Relaxed structures: Ge3Si5

One point defect at a time was put into Ge3Si5: Si vacancy (site 2 of 5); Ge vacancy (site 1 of 3); Ge vacancy (site 2 of 3). The perfect cell has 32 atoms. Its lattice was held, and the atoms relaxed.

A neutral Si vacancy (site 2 of 5) in Ge3Si5 (Cm), 32-atom cell, relaxed in PBEsol (GPAW):
31
Lattice="5.3032 -1.9557 6.6593 6.4807 5.8672 0.0008 -7.6582 1.9557 6.6576" pbc="T T T"
Si 4.82 4.041 0.903
Ge -0.811 0.177 2.185
Si 1.201 3.94 2.459
Si 1.521 1.793 3.483
Si 1.757 5.879 3.743
Ge 3.96 1.889 4.113
Ge 4.135 5.875 4.147
Si 4.651 3.877 5.372
Si 4.703 0.011 5.451
Si -1.849 1.936 5.483
Ge 7.095 3.926 5.61
Ge 0.565 1.915 5.751
Ge 0.592 5.903 5.905
Si 1.194 -0.042 7.043
Si 7.757 2.03 7.075
Si 1.179 3.861 7.067
Si 3.512 3.946 7.436
Si 3.531 -0.009 7.483
Si -3.032 1.963 7.528
Si -5.415 1.793 7.562
Ge 4.121 1.995 8.686
Ge -2.333 3.935 8.724
Ge 4.18 5.881 8.72
Si 0.064 -0.009 9.137
Si 0.052 3.876 9.172
Si 0.628 6.032 10.024
Si 0.562 1.908 10.477
Ge 2.921 5.87 10.828
Ge 2.935 1.951 10.861
Si 3.517 3.922 12.126
Ge -0.573 1.856 12.693

A neutral Ge vacancy (site 1 of 3) in Ge3Si5 (Cm), 32-atom cell, relaxed in PBEsol (GPAW):
31
Lattice="5.3032 -1.9557 6.6593 6.4807 5.8672 0.0008 -7.6582 1.9557 6.6576" pbc="T T T"
Si 4.614 3.839 0.826
Ge 5.247 5.96 1.854
Si 1.125 0.003 2.481
Si 1.143 3.89 2.463
Si 1.706 1.948 3.726
Si 8.198 3.935 3.739
Si 1.654 5.869 3.682
Ge 4.035 5.897 4.065
Ge 4.029 1.721 4.531
Si -1.893 1.953 5.44
Si 4.568 3.935 5.424
Ge 0.491 1.955 5.812
Ge 6.957 3.919 5.811
Ge 0.499 5.862 5.823
Si 3.645 0.014 6.867
Si 1.214 0.001 7.024
Si 7.567 1.915 7.043
Si -5.396 1.99 7.067
Si 1.112 3.906 7.108
Si -3.05 1.975 7.505
Si 3.446 3.959 7.509
Ge 4.084 1.849 8.535
Ge -2.466 3.876 8.899
Ge 4.034 5.914 8.858
Si -0.008 0.016 9.104
Si -0.042 3.921 9.18
Si 0.454 1.949 10.405
Ge 2.867 1.922 10.748
Ge 2.893 6.109 11.165
Si 3.412 3.892 12.075
Si -0.712 1.938 12.477

A neutral Ge vacancy (site 2 of 3) in Ge3Si5 (Cm), 32-atom cell, relaxed in PBEsol (GPAW):
31
Lattice="5.3032 -1.9557 6.6593 6.4807 5.8672 0.0008 -7.6582 1.9557 6.6576" pbc="T T T"
Si 4.66 3.937 0.804
Ge 5.293 5.986 2.022
Si 1.191 0.006 2.505
Si 1.003 3.904 2.506
Si 1.691 1.98 3.722
Si 8.231 3.908 3.724
Si 1.682 5.841 3.714
Ge 4.105 1.982 4.173
Ge 4.077 5.845 4.188
Si -1.827 2.005 5.374
Si 4.681 0.037 5.483
Si 4.674 3.901 5.511
Ge 0.545 1.939 5.851
Ge 7.083 3.93 5.853
Ge 0.573 5.855 5.866
Si 1.271 0.031 7.13
Si -5.294 1.963 7.105
Si 7.595 1.96 7.146
Si 1.256 3.874 7.117
Si -2.962 1.926 7.439
Si 3.606 0.327 7.592
Si 3.586 3.598 7.598
Ge -2.334 3.91 8.698
Ge 4.141 5.75 8.684
Si 0.041 0.005 9.153
Si 0.053 3.895 9.153
Si 0.684 1.951 10.359
Ge 3.167 1.955 10.516
Ge 2.944 5.867 10.864
Si 3.486 3.84 12.062
Ge -0.562 1.969 12.462
